Relaxed structures: Na3TaS4

In Na3TaS4, every Ta atom was replaced by As or Nb. Each began in the structure of Na3TaS4, and the atoms and the lattice relaxed within its symmetry.

Na3AsS4 (P-43m), relaxed in r2SCAN (GPAW):
{"group": "P-43m", "cell": {"a": 6.843}, "sites": [["As", "1a", 0, 0, 0], ["Na", "3d", 0, 0, 0.5], ["S", "4e", 0.1838, 0.1838, 0.8162]]}

Na3NbS4 (P-43m), relaxed in r2SCAN (GPAW):
{"group": "P-43m", "cell": {"a": 6.891}, "sites": [["Na", "3d", 0, 0, 0.5], ["Nb", "1a", 0, 0, 0], ["S", "4e", 0.191, 0.191, 0.809]]}

Na3AsS4 (P-43m), held on the lattice of Na3TaS4, relaxed in PBEsol (VASP):
{"group": "P-43m", "cell": {"a": 6.868}, "sites": [["As", "1a", 0, 0, 0], ["Na", "3d", 0, 0, 0.5], ["S", "4e", 0.1835, 0.1835, 0.8165]]}

Na3AsS4 (P-43m), held on the lattice of Na3TaS4, relaxed in r2SCAN (GPAW):
{"group": "P-43m", "cell": {"a": 6.894}, "sites": [["As", "1a", 0, 0, 0], ["Na", "3d", 0, 0, 0.5], ["S", "4e", 0.1825, 0.1825, 0.8175]]}
